Magnetic moments of Au2IrV2C5 (Imm2)

The starting structure is that of W2Ir3B5 (Imm2), with W replaced by V, B replaced by C, and the Ir on one of its sites replaced by Au.

Method
VASP relaxed the atoms and the lattice in PBE, with PBE PAW potentials (C, V_pv, Ir, Au), a 520 eV cutoff, Gaussian smearing of 0.1 eV and 10×10×10 k-points along the computed cell's own vectors. The spins are collinear and spin–orbit coupling is left out, so no moment has an orbital part. An atom's moment is the part within a sphere round it, so the atoms' moments needn't add up to the cell's.

Computing times, on virtual CPUs of a shared Intel Xeon server
Method | k-points | Work | Runs | Total CPU time
PBE (VASP) | 10×10×10 | 1 cell of 10 atoms, relaxed | 23 | 21 h
A total includes any relaxation, mostly from another method's geometry, and further runs for band edges, spin states, other properties or references, whose cells and meshes can differ.

The atoms moved far, or the cell changed much in shape, as it relaxed. So its bonds may not be those of the starting structure. The PBE formation energy is against the pure elements, each relaxed by the same method, and has no fitted corrections. In a test on known compounds, such values lay typically 0.05 eV per atom from measured enthalpies, and over 0.18 in one case of ten.

Results
Property | Method and value
Net spin moment of the 10-atom cell | PBE gives 0.00 μB
Formation energy | PBE gives 0.461 eV/atom
Volume | PBE gives 10.80 Å³ per atom

In PBE the state given has no atom with a moment of 0.1 μB or more, and no gap or one of under 0.1 eV. Its spins started with sizes of 2.5 μB on V. The crystal was first relaxed from a start with parallel spins, and one other pattern of signs was then tried at that geometry. That ended with much the same moments as the first. An order that wasn't tried may lie lower. The relaxation kept the symmetry of the atoms and their starting spins. Any distortions of under 0.02 Å were then averaged out.

As the formation energy is positive, the crystal is unstable against its elements in this method.

Structure
The crystal is orthorhombic (Imm2). Its 10-atom cell in JSON:
{"lattice_angstrom": [[-2.6742, 0.0, 0.0], [0.0, 0.0, -6.5891], [1.3371, -6.1286, -3.2946]], "species": ["C", "C", "C", "C", "C", "V", "V", "Ir", "Au", "Au"], "fractional": [[0.1776, 0.0005, 0.3552], [0.8224, 0.3558, 0.6448], [0.261, 0.4256, 0.5221], [0.739, 0.9477, 0.4779], [0.5, 0.9062, 0.0], [0.6597, 0.7416, 0.3194], [0.3403, 0.061, 0.6806], [0.0, 0.1452, 0.0], [0.8944, 0.6406, 0.7889], [0.1056, 0.4295, 0.2111]]}

Spin moments in μB, in the same order of atoms:
PBE: 0.00 0.00 0.00 0.00 0.00 0.00 0.00 0.00 0.00 0.00